Relaxed structures: Sc5InN6

One point defect at a time was put into Sc5InN6: N vacancy (site 4 of 4); Sc vacancy (site 1 of 3); In-on-Sc antisite (site 3 of 3). The perfect cell has 24 atoms. Its lattice was held, and the atoms relaxed.

A neutral N vacancy (site 4 of 4) in Sc5InN6 (P2/m), 24-atom cell, relaxed in PBE (VASP):
{"group": "C2/m", "cell": {"a": 11.15, "b": 6.446, "c": 9.624, "beta": 125.11}, "sites": [["In", "4h", 0, 0.2471, 0.5], ["N", "2b", 0, 0.5, 0], ["N", "4e", 0.25, 0.25, 0], ["N", "4i", 0.0001, 0, 0.325], ["N", "4i", 0.0016, 0.5, 0.6751], ["N", "8j", 0.2429, 0.2473, 0.3282], ["Sc", "4i", 0.2429, 0.5, 0.828], ["Sc", "4i", 0.2459, 0, 0.4954], ["Sc", "4i", 0.2468, 0.5, 0.1621], ["Sc", "8j", 0.0001, 0.2578, 0.1709]]}

A neutral Sc vacancy (site 1 of 3) in Sc5InN6 (P2/m), 24-atom cell, spin-polarized, relaxed in PBE (VASP):
23
Lattice="-5.5751 -3.2229 -0.0143 5.5751 -3.2229 0.0143 0.0202 3.2229 7.8733" pbc="T T T"
N -2.845 -4.744 0.082
N -5.464 -3.223 0.069
N -2.845 -1.702 0.082
Sc -0.946 -4.866 1.23
Sc -0.946 -1.58 1.23
Sc -3.708 -3.223 1.339
Sc 1.884 -3.223 1.27
N 3.74 -3.223 2.533
N 0.872 -4.809 2.589
N -1.801 -3.223 2.591
N 0.872 -1.636 2.589
Sc -0.007 0 3.889
Sc -0.035 -3.223 3.98
In -2.753 -1.637 4.002
In 2.822 -1.586 4.016
N -0.794 -1.518 5.199
N 1.728 0 5.241
N -0.794 1.518 5.199
N -3.728 0 5.316
Sc 0.952 -1.611 6.57
Sc -1.833 0 6.557
Sc 0.952 1.611 6.57
N 0.012 0 7.853

A neutral In-on-Sc antisite (site 3 of 3) in Sc5InN6 (P2/m), 24-atom cell, relaxed in PBE (VASP):
{"group": "C2/m", "cell": {"a": 11.15, "b": 6.446, "c": 9.624, "beta": 125.11}, "sites": [["In", "2d", 0, 0.5, 0.5], ["In", "4f", 0.25, 0.25, 0.5], ["N", "4g", 0, 0.2516, 0], ["N", "4i", 0.2452, 0, 0.3245], ["N", "4i", 0.2484, 0.5, 0.9979], ["N", "4i", 0.2498, 0, 0.674], ["N", "8j", 0.0063, 0.2437, 0.6747], ["Sc", "2c", 0, 0, 0.5], ["Sc", "4i", 0.001, 0.5, 0.8347], ["Sc", "4i", 0.0012, 0, 0.8348], ["Sc", "8j", 0.2494, 0.2505, 0.1654]]}
